Relaxed structures: ZrAgAl

Films of ZrAgAl with (10-10) faces were cut to different thicknesses. Each has the bulk's composition, and bare surfaces. Indices refer to the conventional cell of the ordered crystal (P-62m). The in-plane lattice was held at the bulk's, and all atoms relaxed.

The (10-10) surface of ZrAgAl (P-62m), 5.9 Å film, relaxed in r2SCAN:
9
Lattice="4.2098 0 0 0 6.7949 0 0 0 17.9562" pbc="T T F"
Zr 0 1.972 6.902
Ag 2.105 6.66 6.948
Al 2.105 4.11 7.388
Al 2.105 1.757 8.978
Ag 0 3.711 8.978
Zr 0 6.42 8.978
Al 2.105 4.11 10.569
Ag 2.105 6.66 11.008
Zr 0 1.972 11.054

The (10-10) surface of ZrAgAl (P-62m), 5.9 Å film, relaxed in PBEsol:
9
Lattice="4.1653 0 0 0 6.7591 0 0 0 17.9562" pbc="T T F"
Zr 0 1.941 6.923
Ag 2.083 6.635 6.95
Al 2.083 4.102 7.37
Al 2.083 1.75 8.978
Ag 0 3.688 8.978
Zr 0 6.382 8.978
Al 2.083 4.102 10.586
Zr 0 1.941 11.033
Ag 2.083 6.635 11.006

The (10-10) surface of ZrAgAl (P-62m), 11.7 Å film, relaxed in r2SCAN:
18
Lattice="4.2098 0 0 0 6.7949 0 0 0 23.8097" pbc="T T F"
Zr 0 2.04 6.801
Ag 2.105 6.689 6.869
Al 2.105 4.123 7.502
Al 2.105 1.729 8.94
Zr 0 6.304 8.856
Ag 0 3.48 9.147
Al 2.105 4.252 10.464
Ag 2.105 0.012 10.859
Zr 0 1.949 11.525
Zr 0 5.346 12.285
Ag 2.105 3.41 12.951
Al 2.105 0.854 13.346
Ag 0 0.083 14.663
Al 2.105 5.127 14.87
Zr 0 2.906 14.954
Al 2.105 0.725 16.308
Ag 2.105 3.292 16.94
Zr 0 5.437 17.009

The (10-10) surface of ZrAgAl (P-62m), 11.7 Å film, relaxed in PBEsol:
18
Lattice="4.1653 0 0 0 6.7591 0 0 0 23.8097" pbc="T T F"
Zr 0 2.012 6.829
Ag 2.083 6.663 6.903
Al 2.083 4.113 7.497
Zr 0 6.261 8.88
Al 2.083 1.714 8.958
Ag 0 3.457 9.15
Al 2.083 4.236 10.475
Ag 2.083 0.012 10.87
Zr 0 1.948 11.514
Zr 0 5.327 12.296
Ag 2.083 3.392 12.939
Al 2.083 0.856 13.334
Ag 0 0.078 14.66
Zr 0 2.881 14.929
Al 2.083 5.094 14.851
Al 2.083 0.733 16.313
Ag 2.083 3.284 16.906
Zr 0 5.392 16.981

The (10-10) surface of ZrAgAl (P-62m), 17.6 Å film, relaxed in r2SCAN:
27
Lattice="4.2098 0 0 0 6.7949 0 0 0 29.6632" pbc="T T F"
Zr 0 2.047 6.775
Ag 2.105 6.704 6.861
Al 2.105 4.134 7.478
Al 2.105 1.738 8.928
Zr 0 6.308 8.851
Ag 0 3.488 9.116
Al 2.105 4.277 10.428
Ag 2.105 0.026 10.867
Zr 0 1.942 11.465
Zr 0 5.352 12.295
Ag 2.105 3.374 12.888
Al 2.105 0.798 13.373
Zr 0 2.864 14.832
Al 2.105 5.115 14.832
Ag 0 6.775 14.832
Al 2.105 0.798 16.29
Ag 2.105 3.374 16.775
Zr 0 5.352 17.368
Zr 0 1.942 18.198
Ag 2.105 0.026 18.797
Al 2.105 4.277 19.235
Ag 0 3.488 20.547
Al 2.105 1.738 20.735
Zr 0 6.308 20.812
Al 2.105 4.134 22.185
Ag 2.105 6.704 22.802
Zr 0 2.047 22.889

The (10-10) surface of ZrAgAl (P-62m), 17.6 Å film, relaxed in PBEsol:
27
Lattice="4.1653 0 0 0 6.7591 0 0 0 29.6632" pbc="T T F"
Zr 0 2.018 6.82
Ag 2.083 6.676 6.907
Al 2.083 4.123 7.492
Zr 0 6.265 8.888
Al 2.083 1.721 8.96
Ag 0 3.465 9.136
Al 2.083 4.26 10.457
Ag 2.083 0.025 10.892
Zr 0 1.939 11.472
Zr 0 5.33 12.318
Ag 2.083 3.359 12.896
Al 2.083 0.803 13.374
Zr 0 2.842 14.832
Al 2.083 5.078 14.832
Ag 0 6.741 14.832
Al 2.083 0.803 16.29
Ag 2.083 3.359 16.767
Zr 0 5.33 17.345
Zr 0 1.939 18.191
Ag 2.083 0.025 18.772
Al 2.083 4.26 19.207
Ag 0 3.465 20.528
Al 2.083 1.721 20.703
Zr 0 6.265 20.776
Al 2.083 4.123 22.171
Zr 0 2.018 22.843
Ag 2.083 6.676 22.757
